Magnetic moments of Lu4Co3Al16 (P4/mmm)

The starting structure is that of Gd4Co3Ga16 (P4/mmm), with Gd replaced by Lu, and Ga replaced by Al.

VASP relaxed the atoms and the lattice in PBE, with PBE PAW potentials (Al, Co, Lu_3), a 520 eV cutoff, Gaussian smearing of 0.1 eV and 5×5×3 k-points along the computed cell's own vectors. The spins are collinear and spin–orbit coupling is left out, so no moment has an orbital part. An atom's moment is the part within a sphere round it, so the atoms' moments needn't add up to the cell's.

Computing times, on virtual CPUs of a shared server
Method | k-points | Work | Runs | Total CPU time
PBE (VASP) | 5×5×3 | 1 cell of 23 atoms, relaxed | 4 | 1.8 h
A total includes any relaxation, mostly from another method's geometry, and further runs for band edges, spin states, other properties or references, whose cells and meshes can differ.

The PBE formation energy is against the pure elements, each relaxed by the same method, and has no fitted corrections. In a test on known compounds, such values lay typically 0.05 eV per atom from measured enthalpies, and over 0.18 in one case of ten. It doesn't show whether the crystal is stable against other compounds.

Net spin moment of the 23-atom cell: PBE gives 0.00 μB
Formation energy: PBE gives −0.459 eV/atom
Volume: PBE gives 17.15 Å³ per atom

In PBE the state given has no atom with a moment of 0.1 μB or more, and no gap or one of under 0.1 eV. Its spins started with sizes of 2.5 μB on Co. The crystal was first relaxed from a start with parallel spins, and two other patterns of signs were then tried at that geometry. Both ended with much the same moments as the first. An order that wasn't tried may lie lower. The relaxation kept the symmetry of the atoms and their starting spins. Any distortions of under 0.02 Å were then averaged out.

The crystal is tetragonal, P4/mmm (No. 123), with a = 5.975 Å, c = 11.052 Å. These and the sites are of the conventional cell, and the computed one has 23 atoms.

Element | Site | Position | Spin moment in PBE (μB)
Al | 2h | 1/2, 1/2, 0.2138 | 0.00
Al | 2g | 0, 0, 0.1940 | 0.00
Al | 4j | 0.2240, 0.2240, 0 | 0.00
Al | 8r | 0.2503, 0.2503, 0.3833 | 0.00
Co | 1c | 1/2, 1/2, 0 | 0.00
Co | 2e | 0, 1/2, 1/2 | 0.00
Lu | 4i | 0, 1/2, 0.1924 | 0.00